Relaxed structures: TcCl3

In TcCl3, one Cl atom in 18 (site 2 of 3) was replaced by Se, Te or I. All runs used one cell of 24 atoms, in which the atoms and the lattice relaxed.

TcCl3 (R-3m), relaxed in vdW-DF3-opt2 (Quantum ESPRESSO):
{"group": "R-3m", "cell": {"a": 10.127, "c": 20.114}, "sites": [["Cl", "18h", 0.0185, 0.5093, 0.3899], ["Cl", "18h", 0.104, 0.2079, 0.1645], ["Cl", "18h", 0.105, 0.21, 0.3898], ["Tc", "18h", 0.0791, 0.1582, 0.2741]]}

Se substituting for Cl (site 2 of 3) in TcCl3 (R-3m), 1 in 18, spin-polarized, relaxed in r2SCAN+rVV10 (our DFT code):
24
Lattice="5.1683 2.9387 6.5336 -5.1187 2.9553 6.4935 0.0392 -5.9453 6.5336" pbc="T T T"
Cl 0.01 -2.76 5.327
Tc -1.176 -0.7 5.33
Tc 0.018 1.369 5.33
Cl 2.395 1.371 5.327
Tc 1.296 -0.748 5.358
Cl -2.362 1.364 5.402
Cl -1.594 -0.96 7.644
Cl 0.035 1.86 7.644
Se 1.616 -0.933 7.704
Cl -3.381 1.952 9.622
Cl 0.031 -4.119 9.662
Cl 3.582 2.033 9.662
Cl -3.481 -2.078 9.885
Cl 0.059 4.054 9.885
Cl 3.554 -2.052 9.991
Cl 0.042 -1.922 11.907
Cl -1.58 0.912 11.906
Cl 1.686 0.925 11.907
Cl 2.456 -1.418 14.133
Cl -2.311 -1.398 14.193
Tc 0.078 -1.416 14.225
Tc 1.265 0.64 14.225
Cl 0.055 2.7 14.193
Tc -1.228 0.709 14.263

Se substituting for Cl (site 2 of 3) in TcCl3 (R-3m), 1 in 18, spin-polarized, relaxed in rVV10 (our DFT code) (doubtful: it relaxed to a cell whose proportions differ from the given one's by over 8%):
24
Lattice="5.289 3.0079 6.1811 -5.2316 3.0204 6.1399 0.0396 -6.0844 6.1811" pbc="T T T"
Cl 0.004 -2.792 5.007
Tc 1.313 -0.758 5.045
Tc -1.196 -0.715 4.991
Tc 0.021 1.393 4.991
Cl 2.42 1.393 5.007
Cl -2.391 1.38 5.063
Cl -1.626 -0.981 7.319
Cl 0.037 1.899 7.319
Se 1.678 -0.969 7.389
Cl 0.032 -4.225 8.937
Cl -3.454 1.994 8.924
Cl 3.675 2.085 8.937
Cl -3.584 -2.129 9.537
Cl 0.052 4.168 9.537
Cl 3.685 -2.127 9.641
Cl 0.041 -1.963 11.169
Cl -1.603 0.925 11.177
Cl 1.72 0.946 11.169
Cl 2.485 -1.435 13.404
Cl -2.35 -1.425 13.464
Tc 0.068 -1.437 13.499
Tc -1.2 0.693 13.536
Tc 1.279 0.659 13.499
Cl 0.059 2.747 13.464

Te substituting for Cl (site 2 of 3) in TcCl3 (R-3m), 1 in 18, spin-polarized, relaxed in r2SCAN+rVV10 (our DFT code):
24
Lattice="5.2623 2.9512 6.3725 -5.2041 3.0046 6.3076 0.0754 -6.0329 6.3725" pbc="T T T"
Tc -1.182 -0.697 5.144
Tc 0.012 1.372 5.144
Cl 0.017 -2.759 5.189
Tc 1.274 -0.735 5.162
Cl -2.365 1.365 5.182
Cl 2.398 1.365 5.189
Cl -1.655 -0.941 7.448
Cl -0.012 1.904 7.448
Te 1.607 -0.928 7.783
Cl 0.093 -4.206 9.308
Cl -3.423 1.976 9.264
Cl 3.689 2.022 9.308
Cl -3.486 -2.134 9.673
Cl 0.105 4.086 9.673
Cl 3.765 -2.174 9.887
Cl 0.058 -1.965 11.541
Cl 1.731 0.932 11.541
Cl -1.653 0.955 11.617
Cl 2.515 -1.452 13.733
Cl -2.258 -1.42 13.867
Tc 0.132 -1.443 13.856
Tc 1.316 0.607 13.856
Cl 0.101 2.665 13.867
Tc -1.176 0.679 13.953

Te substituting for Cl (site 2 of 3) in TcCl3 (R-3m), 1 in 18, spin-polarized, relaxed in rVV10 (our DFT code) (doubtful: it relaxed to a cell whose proportions differ from the given one's by over 8%):
24
Lattice="5.3847 3.033 5.9619 -5.3391 3.0825 5.9153 0.0657 -6.1798 5.9619" pbc="T T T"
Cl -0.003 -2.792 4.779
Tc -1.203 -0.713 4.759
Tc 1.292 -0.746 4.805
Cl -2.395 1.383 4.812
Tc 0.016 1.399 4.759
Cl 2.416 1.399 4.779
Cl -1.687 -0.976 7.078
Cl 0.002 1.949 7.078
Te 1.662 -0.96 7.379
Cl 0.066 -4.31 8.478
Cl -3.526 2.036 8.475
Cl 3.765 2.098 8.478
Cl -3.62 -2.172 9.288
Cl 0.071 4.221 9.288
Cl 3.894 -2.248 9.473
Cl 0.035 -2.002 10.707
Cl 1.752 0.971 10.707
Cl -1.698 0.98 10.782
Cl 2.517 -1.453 12.917
Tc 0.098 -1.451 13.033
Cl -2.323 -1.432 13.03
Tc 1.305 0.64 13.033
Cl 0.079 2.727 13.03
Tc -1.181 0.682 13.122

I substituting for Cl (site 2 of 3) in TcCl3 (R-3m), 1 in 18, relaxed in r2SCAN+rVV10 (our DFT code) (doubtful):
24
Lattice="5.2385 2.9384 6.5996 -5.1676 2.9835 6.5286 0.0745 -6.0059 6.5996" pbc="T T T"
Cl 0.005 -2.764 5.435
Tc -1.183 -0.695 5.355
Tc 1.205 -0.696 5.415
Cl -2.376 1.372 5.356
Tc 0.011 1.372 5.355
Cl 2.396 1.378 5.435
Cl -1.686 -0.907 7.65
Cl -0.057 1.914 7.65
I 1.607 -0.928 8.06
Cl 0.11 -4.204 9.754
Cl -3.467 2.001 9.767
Cl 3.696 2.007 9.754
Cl -3.446 -2.139 9.884
Cl 0.129 4.054 9.884
Cl 3.835 -2.214 10.089
Cl 0.067 -1.945 11.981
Cl 1.718 0.914 11.981
Cl -1.621 0.936 12.097
Cl 2.527 -1.459 14.182
Cl -2.253 -1.451 14.331
Tc 0.134 -1.453 14.298
Tc 1.326 0.611 14.298
Cl 0.13 2.676 14.331
Tc -1.062 0.613 14.388

I substituting for Cl (site 2 of 3) in TcCl3 (R-3m), 1 in 18, relaxed in rVV10 (our DFT code) (doubtful: it relaxed to a cell whose proportions differ from the given one's by over 8%):
24
Lattice="5.3868 3.0303 6.1706 -5.2803 3.0486 6.09 0.0691 -6.1803 6.1706" pbc="T T T"
Tc -1.198 -0.717 4.941
Tc 0.022 1.396 4.941
Cl 0.017 -2.805 5.009
Tc 1.242 -0.717 4.986
Cl -2.393 1.381 4.971
Cl 2.438 1.388 5.009
Cl -1.712 -0.964 7.258
Cl -0.021 1.964 7.258
I 1.657 -0.957 7.66
Cl 0.092 -4.355 8.878
Cl -3.547 2.048 8.864
Cl 3.818 2.098 8.878
Cl -3.557 -2.22 9.47
Cl 0.144 4.19 9.47
Cl 3.947 -2.279 9.681
Cl 0.082 -2.021 11.088
Cl 1.791 0.94 11.088
Cl -1.64 0.947 11.189
Cl 2.578 -1.488 13.299
Cl -2.262 -1.479 13.445
Tc 0.155 -1.496 13.421
Tc 1.373 0.613 13.421
Cl 0.15 2.698 13.445
Tc -1.068 0.617 13.507

I substituting for Cl (site 2 of 3) in TcCl3 (R-3m), 1 in 18, relaxed in vdW-DF3-opt2 (Quantum ESPRESSO):
24
Lattice="5.2276 2.934 6.5214 -5.1547 2.9761 6.4507 0.0729 -5.9942 6.5214" pbc="T T T"
Tc -1.192 -0.701 5.279
Tc 1.214 -0.701 5.341
Cl -2.377 1.372 5.286
Tc 0.011 1.383 5.279
Cl 0.005 -2.767 5.364
Cl 2.399 1.379 5.364
Cl -1.677 -0.902 7.582
Cl -0.057 1.904 7.582
I 1.594 -0.92 7.992
Cl 0.106 -4.206 9.59
Cl -3.462 1.999 9.603
Cl 3.696 2.011 9.59
Cl -3.443 -2.138 9.814
Cl 0.13 4.051 9.814
Cl 3.836 -2.214 10.016
Cl 0.064 -1.938 11.815
Cl 1.71 0.913 11.815
Cl -1.615 0.932 11.932
Cl 2.531 -1.461 14.017
Tc 0.135 -1.464 14.139
Tc 1.336 0.615 14.139
Cl -2.255 -1.452 14.169
Tc -1.069 0.617 14.231
Cl 0.13 2.679 14.169
